Relaxed structures: BaCu3InS4

In BaCu3InS4, one S atom in 16 (site 1 of 3) was replaced by Sb or Bi. All runs used one cell of 36 atoms, in which the atoms and the lattice relaxed.

BaCu3InS4 (Ama2), relaxed in N12 (VASP):
{"group": "Ama2", "cell": {"a": 10.5, "b": 10.632, "c": 6.604}, "sites": [["Ba", "4a", 0, 0, 0.0051], ["Cu", "4b", 0.25, 0.1139, 0.2996], ["Cu", "8c", 0.1238, 0.2163, 0.5945], ["In", "4b", 0.25, 0.3643, 0.0946], ["S", "4b", 0.25, 0.0746, 0.7546], ["S", "4b", 0.25, 0.4053, 0.7345], ["S", "8c", 0.0739, 0.2478, 0.2592]]}

BaCu3InS4 (Ama2), relaxed in r2SCAN+rVV10 (our DFT code):
{"group": "Ama2", "cell": {"a": 10.519, "b": 10.696, "c": 6.634}, "sites": [["Ba", "4a", 0, 0, 0.0036], ["Cu", "4b", 0.25, 0.1116, 0.303], ["Cu", "8c", 0.1232, 0.2136, 0.5941], ["In", "4b", 0.25, 0.3639, 0.0927], ["S", "4b", 0.25, 0.0745, 0.7574], ["S", "4b", 0.25, 0.4042, 0.7317], ["S", "8c", 0.0732, 0.2469, 0.2595]]}

Sb substituting for S (site 1 of 3) in BaCu3InS4 (Ama2), 1 in 16, relaxed in r2SCAN (our DFT code) (doubtful: the result may have an error that comes from the set-up or the analysis):
36
Lattice="0 -0.0383 6.7337 10.6149 0 0 0 10.9425 -0.0622" pbc="T T T"
Ba 5.349 10.864 0.093
Ba 10.573 10.864 0.093
Cu 6.575 3.262 0.532
Cu 9.348 3.262 0.532
In 2.654 4.008 0.523
In 7.961 6.894 0.616
Cu 1.329 7.837 0.621
Cu 3.979 7.837 0.621
S 7.961 0.896 1.61
S 0.751 2.742 1.584
S 4.556 2.742 1.584
S 2.654 6.266 1.649
S 2.654 9.819 1.552
S 7.961 4.608 1.683
S 6.104 8.162 1.739
S 9.818 8.162 1.739
Cu 7.961 9.614 2.032
Cu 2.654 1.124 2.419
Ba 0.056 5.502 3.364
Ba 5.251 5.502 3.364
Cu 0.914 2.267 3.768
Cu 4.393 2.267 3.768
In 7.961 1.314 3.991
Cu 6.622 8.546 3.979
Cu 9.301 8.546 3.979
In 2.654 9.443 4.028
S 2.654 4.605 4.902
S 7.961 6.464 4.93
Sb 2.654 1.072 5.114
S 6.191 2.736 5.052
S 9.732 2.736 5.052
S 0.741 8.14 5.117
S 4.566 8.14 5.117
S 7.961 10.041 5.072
Cu 7.961 4.237 5.229
Cu 2.654 6.796 5.355

Sb substituting for S (site 1 of 3) in BaCu3InS4 (Ama2), 1 in 16, relaxed in PBEsol (our DFT code) (doubtful: the result may have an error that comes from the set-up or the analysis):
36
Lattice="0 -0.0689 6.6246 10.472 0 0 0 10.7689 -0.1119" pbc="T T T"
Ba 5.3 10.675 0.017
Ba 10.408 10.675 0.017
In 2.618 3.848 0.46
In 7.854 6.81 0.545
Cu 6.494 3.086 0.574
Cu 9.214 3.086 0.574
Cu 1.304 7.721 0.576
Cu 3.932 7.721 0.576
S 2.618 9.635 1.437
S 7.854 0.968 1.511
S 2.618 6.129 1.545
S 0.761 2.627 1.609
S 4.475 2.627 1.609
S 7.854 4.543 1.625
S 6.012 8.077 1.671
S 9.696 8.077 1.671
Cu 7.854 9.522 1.985
Cu 2.618 1.06 2.391
Ba 0.012 5.4 3.188
Ba 5.224 5.4 3.188
Cu 1.15 2.498 3.834
Cu 4.086 2.498 3.834
In 7.854 1.364 3.905
Cu 6.539 8.342 3.901
Cu 9.169 8.342 3.901
In 2.618 9.202 3.885
S 2.618 4.389 4.687
S 7.854 6.375 4.754
S 7.854 9.897 4.908
S 6.057 2.722 4.977
S 9.651 2.722 4.977
S 0.721 7.911 4.991
S 4.515 7.911 4.991
Sb 2.618 0.939 5.123
Cu 7.854 4.164 5.158
Cu 2.618 6.58 5.184

Sb substituting for S (site 1 of 3) in BaCu3InS4 (Ama2), 1 in 16, relaxed in N12 (VASP) (doubtful: the result may have an error that comes from the set-up or the analysis):
36
Lattice="0 -0.0707 6.6519 10.4984 0 0 0 10.8322 -0.1148" pbc="T T T"
Ba 5.314 10.733 0.057
Ba 10.433 10.733 0.057
Cu 6.482 3.195 0.522
Cu 9.265 3.195 0.522
In 2.625 3.898 0.481
In 7.874 6.844 0.561
Cu 1.314 7.748 0.559
Cu 3.935 7.748 0.559
S 2.625 6.156 1.539
S 2.625 9.678 1.477
S 7.874 0.9 1.579
S 0.763 2.693 1.584
S 4.486 2.693 1.584
S 7.874 4.588 1.605
S 6.038 8.085 1.668
S 9.709 8.085 1.668
Cu 7.874 9.525 1.983
Cu 2.625 1.012 2.415
Ba 0.023 5.439 3.243
Ba 5.226 5.439 3.243
Cu 1.128 2.467 3.804
Cu 4.121 2.467 3.804
In 7.874 1.34 3.935
Cu 6.546 8.417 3.903
Cu 9.201 8.417 3.903
In 2.625 9.289 3.924
S 2.625 4.441 4.763
S 7.874 6.38 4.824
S 7.874 9.956 4.918
S 6.086 2.698 4.968
S 9.661 2.698 4.968
S 0.744 7.995 4.994
S 4.505 7.995 4.994
Sb 2.625 0.976 5.136
Cu 7.874 4.16 5.189
Cu 2.625 6.641 5.214

Sb substituting for S (site 1 of 3) in BaCu3InS4 (Ama2), 1 in 16, relaxed in HSE06 (our DFT code):
36
Lattice="0 -0.0774 6.7475 10.631 0 0 0 11.0029 -0.1255" pbc="T T T"
Ba 5.381 10.901 0.048
Ba 10.566 10.901 0.048
Cu 6.535 3.244 0.538
Cu 9.412 3.244 0.538
In 2.658 3.962 0.483
In 7.973 6.931 0.551
Cu 1.309 7.881 0.592
Cu 4.007 7.881 0.592
S 2.658 6.239 1.543
S 2.658 9.839 1.504
S 7.973 0.927 1.612
S 0.799 2.738 1.61
S 4.516 2.738 1.61
S 7.973 4.661 1.601
S 6.138 8.196 1.675
S 9.809 8.196 1.675
Cu 7.973 9.696 2.009
Cu 2.658 1.097 2.4
Ba 0.035 5.533 3.28
Ba 5.281 5.533 3.28
Cu 1.13 2.498 3.873
Cu 4.186 2.498 3.873
In 7.973 1.344 3.993
Cu 6.606 8.544 3.971
Cu 9.34 8.544 3.971
In 2.658 9.426 3.959
S 2.658 4.477 4.842
S 7.973 6.49 4.885
S 6.175 2.719 5.035
S 9.772 2.719 5.035
S 7.973 10.12 4.972
S 0.783 8.129 5.053
S 4.532 8.129 5.053
Sb 2.658 0.959 5.168
Cu 7.973 4.238 5.208
Cu 2.658 6.692 5.331

Bi substituting for S (site 1 of 3) in BaCu3InS4 (Ama2), 1 in 16, relaxed in r2SCAN (our DFT code) (doubtful: the result may have an error that comes from the set-up or the analysis):
36
Lattice="0 -0.0455 6.7468 10.6371 0 0 0 10.9735 -0.0739" pbc="T T T"
Ba 5.387 10.863 0.109
Ba 10.569 10.863 0.109
Cu 6.582 3.305 0.49
Cu 9.374 3.305 0.49
In 2.659 4.08 0.544
In 7.978 6.895 0.614
Cu 1.333 7.856 0.62
Cu 3.986 7.856 0.62
S 0.747 2.768 1.537
S 4.572 2.768 1.537
S 7.978 0.856 1.628
S 2.659 9.847 1.558
S 7.978 4.607 1.674
S 2.659 6.312 1.685
S 6.119 8.161 1.746
S 9.836 8.161 1.746
Cu 7.978 9.608 2.043
Cu 2.659 1.113 2.408
Ba 0.058 5.512 3.383
Ba 5.261 5.512 3.383
Cu 0.875 2.258 3.698
Cu 4.443 2.258 3.698
In 7.978 1.288 4.003
Cu 6.635 8.553 3.987
Cu 9.32 8.553 3.987
In 2.659 9.49 4.051
S 2.659 4.652 4.931
S 7.978 6.46 4.939
S 6.203 2.721 5.036
S 9.752 2.721 5.036
S 0.736 8.161 5.132
S 4.583 8.161 5.132
S 7.978 10.048 5.078
Bi 2.659 1.148 5.194
Cu 7.978 4.227 5.212
Cu 2.659 6.85 5.343

Bi substituting for S (site 1 of 3) in BaCu3InS4 (Ama2), 1 in 16, relaxed in PBEsol (our DFT code):
36
Lattice="0 -0.0876 6.6425 10.4723 0 0 0 10.8069 -0.1423" pbc="T T T"
Ba 5.333 10.675 0.028
Ba 10.376 10.675 0.028
Cu 6.477 3.146 0.519
Cu 9.232 3.146 0.519
In 2.618 3.917 0.458
In 7.854 6.811 0.532
Cu 1.304 7.736 0.555
Cu 3.932 7.736 0.555
S 2.618 9.663 1.426
S 7.854 0.923 1.538
S 0.759 2.652 1.57
S 4.477 2.652 1.57
S 7.854 4.542 1.611
S 2.618 6.171 1.561
S 6.014 8.076 1.666
S 9.694 8.076 1.666
Cu 7.854 9.522 1.996
Cu 2.618 1.055 2.357
Ba 0.007 5.412 3.192
Ba 5.229 5.412 3.192
Cu 1.168 2.522 3.777
Cu 4.069 2.522 3.777
In 7.854 1.34 3.922
Cu 6.54 8.348 3.899
Cu 9.169 8.348 3.899
In 2.618 9.239 3.885
S 2.618 4.414 4.691
S 7.854 6.364 4.757
S 7.854 9.908 4.898
S 6.042 2.701 4.958
S 9.667 2.701 4.958
S 0.715 7.925 4.994
S 4.521 7.925 4.994
Cu 7.854 4.142 5.14
Bi 2.618 0.975 5.232
Cu 2.618 6.614 5.152

Bi substituting for S (site 1 of 3) in BaCu3InS4 (Ama2), 1 in 16, relaxed in N12 (VASP) (doubtful: the result may have an error that comes from the set-up or the analysis):
36
Lattice="0 -0.0583 6.6715 10.5612 0 0 0 10.8689 -0.0945" pbc="T T T"
Ba 5.366 10.735 0.104
Ba 10.476 10.735 0.104
Cu 6.543 3.241 0.488
Cu 9.299 3.241 0.488
In 2.64 4.043 0.516
In 7.921 6.829 0.597
Cu 1.328 7.797 0.598
Cu 3.953 7.797 0.598
S 0.754 2.744 1.497
S 4.527 2.744 1.497
S 2.64 9.733 1.528
S 7.921 0.847 1.602
S 7.921 4.574 1.645
S 2.64 6.245 1.636
S 6.081 8.078 1.709
S 9.761 8.078 1.709
Cu 7.921 9.503 1.999
Cu 2.64 1.052 2.375
Ba 0.05 5.466 3.326
Ba 5.231 5.466 3.326
Cu 0.932 2.319 3.659
Cu 4.349 2.319 3.659
Cu 6.586 8.443 3.939
Cu 9.256 8.443 3.939
In 7.921 1.284 3.953
In 2.64 9.397 4.006
S 2.64 4.578 4.835
S 7.921 6.378 4.874
S 6.147 2.67 4.971
S 9.695 2.67 4.971
S 7.921 9.957 4.982
Cu 7.921 4.15 5.148
S 0.736 8.071 5.055
S 4.545 8.071 5.055
Bi 2.64 1.144 5.206
Cu 2.64 6.772 5.238

Bi substituting for S (site 1 of 3) in BaCu3InS4 (Ama2), 1 in 16, relaxed in r2SCAN+rVV10 (our DFT code) (doubtful: the result may have an error that comes from the set-up or the analysis):
36
Lattice="0 -0.0366 6.6938 10.5984 0 0 0 10.882 -0.0595" pbc="T T T"
Ba 5.368 10.778 0.102
Ba 10.529 10.778 0.102
Cu 6.583 3.238 0.527
Cu 9.314 3.238 0.527
In 2.65 4.033 0.535
In 7.949 6.856 0.614
Cu 1.323 7.787 0.626
Cu 3.976 7.787 0.626
S 0.746 2.729 1.537
S 4.553 2.729 1.537
S 2.65 9.763 1.535
S 7.949 0.914 1.582
S 7.949 4.584 1.698
S 2.65 6.254 1.687
S 6.094 8.119 1.737
S 9.803 8.119 1.737
Cu 7.949 9.572 2.04
Cu 2.65 1.11 2.379
Ba 0.049 5.464 3.35
Ba 5.251 5.464 3.35
Cu 0.887 2.245 3.696
Cu 4.412 2.245 3.696
In 7.949 1.314 3.962
Cu 6.613 8.489 3.969
Cu 9.284 8.489 3.969
In 2.65 9.392 4.014
S 2.65 4.587 4.868
S 7.949 6.433 4.892
S 6.173 2.716 5.015
S 9.724 2.716 5.015
S 0.725 8.08 5.097
S 4.574 8.08 5.097
S 7.949 9.988 5.05
Bi 2.65 1.114 5.179
Cu 7.949 4.209 5.192
Cu 2.65 6.78 5.3

Bi substituting for S (site 1 of 3) in BaCu3InS4 (Ama2), 1 in 16, relaxed in HSE06 (our DFT code):
36
Lattice="0 -0.0973 6.758 10.649 0 0 0 11.0427 -0.1578" pbc="T T T"
Ba 5.426 10.901 0.051
Ba 10.547 10.901 0.051
Cu 6.517 3.308 0.487
Cu 9.457 3.308 0.487
In 2.662 4.021 0.472
In 7.987 6.94 0.536
Cu 1.314 7.898 0.57
Cu 4.01 7.898 0.57
S 2.662 9.868 1.491
S 7.987 0.877 1.64
S 0.803 2.757 1.565
S 4.521 2.757 1.565
S 7.987 4.663 1.572
S 2.662 6.276 1.553
S 6.149 8.198 1.667
S 9.824 8.198 1.667
Cu 7.987 9.694 2.026
Cu 2.662 1.083 2.383
Ba 0.031 5.542 3.276
Ba 5.294 5.542 3.276
Cu 1.125 2.516 3.812
Cu 4.199 2.516 3.812
In 7.987 1.329 4.01
Cu 6.616 8.545 3.971
Cu 9.357 8.545 3.971
In 2.662 9.459 3.956
S 2.662 4.497 4.833
S 7.987 6.494 4.876
S 6.176 2.713 5.013
S 9.797 2.713 5.013
S 0.784 8.139 5.048
S 4.541 8.139 5.048
S 7.987 10.135 4.953
Cu 7.987 4.232 5.183
Bi 2.662 0.996 5.265
Cu 2.662 6.716 5.29
